Relaxed structures: BiSbSe2

In BiSbSe2, every Se atom was replaced by S or Te. Each began in the structure of BiSbSe2, and the atoms and the lattice relaxed within its symmetry.

BiSbS2 (P3m1), relaxed in PBE+D3(BJ) (VASP):
{"group": "P3m1", "cell": {"a": 4.05, "c": 21.688}, "sites": [["Bi", "1b", "1/3", "2/3", 0.1255], ["Bi", "1b", "1/3", "2/3", 0.8793], ["Bi", "1c", "2/3", "1/3", 0.7114], ["S", "1a", 0, 0, 0.0602], ["S", "1a", 0, 0, 0.794], ["S", "1b", "1/3", "2/3", 0.3514], ["S", "1b", "1/3", "2/3", 0.6441], ["S", "1c", "2/3", "1/3", 0.2104], ["S", "1c", "2/3", "1/3", 0.9444], ["Sb", "1a", 0, 0, 0.2879], ["Sb", "1a", 0, 0, 0.5337], ["Sb", "1c", "2/3", "1/3", 0.4578]]}

BiSbTe2 (P3m1), relaxed in PBE+D3(BJ) (VASP):
{"group": "P3m1", "cell": {"a": 4.359, "c": 23.624}, "sites": [["Bi", "1b", "1/3", "2/3", 0.1297], ["Bi", "1b", "1/3", "2/3", 0.8743], ["Bi", "1c", "2/3", "1/3", 0.7022], ["Sb", "1a", 0, 0, 0.2969], ["Sb", "1a", 0, 0, 0.5294], ["Sb", "1c", "2/3", "1/3", 0.4646], ["Te", "1a", 0, 0, 0.0556], ["Te", "1a", 0, 0, 0.7877], ["Te", "1b", "1/3", "2/3", 0.3676], ["Te", "1b", "1/3", "2/3", 0.6276], ["Te", "1c", "2/3", "1/3", 0.2161], ["Te", "1c", "2/3", "1/3", 0.9482]]}

BiSbTe2 (P3m1), held on the lattice of BiSbSe2, relaxed in PBE+D3(BJ) (VASP):
{"group": "P3m1", "cell": {"a": 4.162, "c": 22.415}, "sites": [["Bi", "1b", "1/3", "2/3", 0.1288], ["Bi", "1b", "1/3", "2/3", 0.8756], ["Bi", "1c", "2/3", "1/3", 0.7009], ["Sb", "1a", 0, 0, 0.2981], ["Sb", "1a", 0, 0, 0.5313], ["Sb", "1c", "2/3", "1/3", 0.4624], ["Te", "1a", 0, 0, 0.0499], ["Te", "1a", 0, 0, 0.7878], ["Te", "1b", "1/3", "2/3", 0.3727], ["Te", "1b", "1/3", "2/3", 0.6216], ["Te", "1c", "2/3", "1/3", 0.2164], ["Te", "1c", "2/3", "1/3", 0.9543]]}
